Crystal record: C18H12N2O2 (C2)

C18H12N2O2 was built from C18H12N2S2 (C2) by replacing S by O.

How was it computed?
Structure relaxed by r2SCAN+D3(BJ) in our DFT code. Also run on that structure: the hybrid HSE06+D3(BJ) (our DFT code).

Computing times, on virtual CPUs of a shared AMD EPYC server
Method | k-points | One run
r2SCAN+D3(BJ) (our DFT code) | 4×4×4 | 2.2 min on 1 CPU
mBEEF (VASP) | 4×4×4 | not given
HSEsol (our DFT code) | 3×3×3 | 91 s on 2 CPUs
HSE06+D3(BJ) (our DFT code) | 3×3×3 | 87 s on 2 CPUs
One run is the wall time to compute the 34-atom cell from scratch, at fixed geometry with those k-points, plus any analysis of its bands, orbitals and charges, which differs between methods. Semilocal runs correct the energies, forces and stresses of HSEsol (our DFT code) and HSE06+D3(BJ) (our DFT code) for a coarse k-mesh, and a single run's time leaves them out.

An atom moved by 0.9 Å as the cell relaxed, so its bonds may not be those that it was built with. The cell's proportions changed by 56% as it relaxed. The formation energy's elemental references include diamond-cubic C. The HSE06+D3(BJ) k-mesh is coarse, which can put its gap about 0.05 eV off.

Where are the atoms?
The crystal is monoclinic, C2 (No. 5), with a = 15.562 Å, b = 7.940 Å, c = 5.455 Å, β = 94.7°. Its sites are H 4c (0.4558, 0.470, 0.305), 4c (0.2968, 0.361, 0.644), 4c (0.1581, 0.483, 0.801), 4c (0.4306, 0.181, 0.454), 4c (0.2144, 0.142, 0.426), 4c (0.2289, 0.575, 0.201); C 4c (0.1202, 0.935, 0.039), 4c (0.1037, 0.101, 0.140), 4c (0.4162, 0.383, 0.192), 4c (0.0381, 0.215, 0.085), 4c (0.1740, 0.823, 0.177), 4c (0.3511, 0.109, 0.133), 4c (0.4023, 0.221, 0.276), 4c (0.1549, 0.185, 0.331), 4c (0.1882, 0.662, 0.092); N 4c (0.1244, 0.332, 0.384); O 4c (0.0500, 0.353, 0.229).

What does the calculation predict?
Band gap (eV): r2SCAN+D3(BJ) gives 2.99, HSE06+D3(BJ) gives 3.67
Formation energy (eV/atom): r2SCAN+D3(BJ) gives −0.024
Volume per atom (Å³): r2SCAN+D3(BJ) gives 9.88
Harmonic-mean electron mass (m_e): r2SCAN+D3(BJ) gives 3.650, HSE06+D3(BJ) gives 3.462

In r2SCAN+D3(BJ) the gap is indirect; the valence edge is mainly C p; the conduction edge is mainly C p. The machine-learned potential MACE-MPA-0+D3(BJ) has no result, as it relaxes the crystal to another structure.